Relaxed structures: AgAsF4

In AgAsF4, every Ag atom was replaced by Na, Cu, In or Au. Each began in the structure of AgAsF4, and the atoms and the lattice relaxed within its symmetry.

InAsF4 (Cmmm), held on the lattice of AgAsF4, relaxed in PBEsol (GPAW):
{"group": "Cmmm", "cell": {"a": 7.444, "b": 7.689, "c": 3.294}, "sites": [["As", "2c", 0, 0.5, 0.5], ["F", "4h", 0.241, 0, 0.5], ["F", "4i", 0, 0.323, 0], ["In", "2a", 0, 0, 0]]}
